Crystal record: SrSc2HfO6 (Imm2)

SrSc2HfO6 was derived from SrAl2HfO6 (Imm2; itself made from LaAlO3 by substitution) by replacing Al by Sc.

How was it computed?
The DFT code relaxed the cell in PBEsol, with the DFT code's soft PAW datasets, plane waves to 420 eV, Gaussian smearing of 0.1 eV. A copy was also relaxed with the machine-learned potential SevenNet-0.

Computing times, on virtual CPUs of a shared Intel Xeon (Granite Rapids) server
Method | k-points | One run
PBEsol | 8×8×8 | 50 s on 1 CPU
SevenNet-0 | n/a | under 1 s on 1 CPU
One run is the wall time to compute the 10-atom cell from scratch, at fixed geometry with those k-points, plus any analysis of its bands, orbitals and charges, which differs between methods.

A machine-learned potential finds that this structure, once disturbed, distorts and gains at least 17 meV per atom. In PBEsol, the conduction edge lies off the points of symmetry and was only roughly located, which at times puts the electron mass 10% or more off.

Where are the atoms?
The crystal is orthorhombic, Imm2 (No. 44), with a = 5.753 Å, b = 7.933 Å, c = 5.477 Å. Its sites are O 8e (0.279, 0.326, 0.282), 2b (1/2, 0, 0.094), 2a (0, 0, 0.314); Sc 4d (0, 0.258, 0.500); Sr 2b (0, 1/2, 0.018); Hf 2a (0, 0, 0.946). Sr has 5 O at 2.32 to 2.56 Å; Hf has 5 O at 2.01 to 2.08 Å; Sc has 6 O at 1.99 to 2.29 Å.

What is known of its stability?
At 0 K, SevenNet-0 finds it unstable, with imaginary vibration at the zone centre (down to 98i cm⁻¹).

What does the calculation predict?
Property | Method and value
Band gap (eV) | PBEsol gives 3.86
Formation energy (eV/atom) | PBEsol gives −3.405
Volume per atom (Å³) | PBEsol gives 12.50, SevenNet-0 gives 12.94
Harmonic-mean electron mass (m_e) | PBEsol gives 1.319
Harmonic-mean hole mass (m_e) | PBEsol gives 1.16

In PBEsol the gap is nearly direct.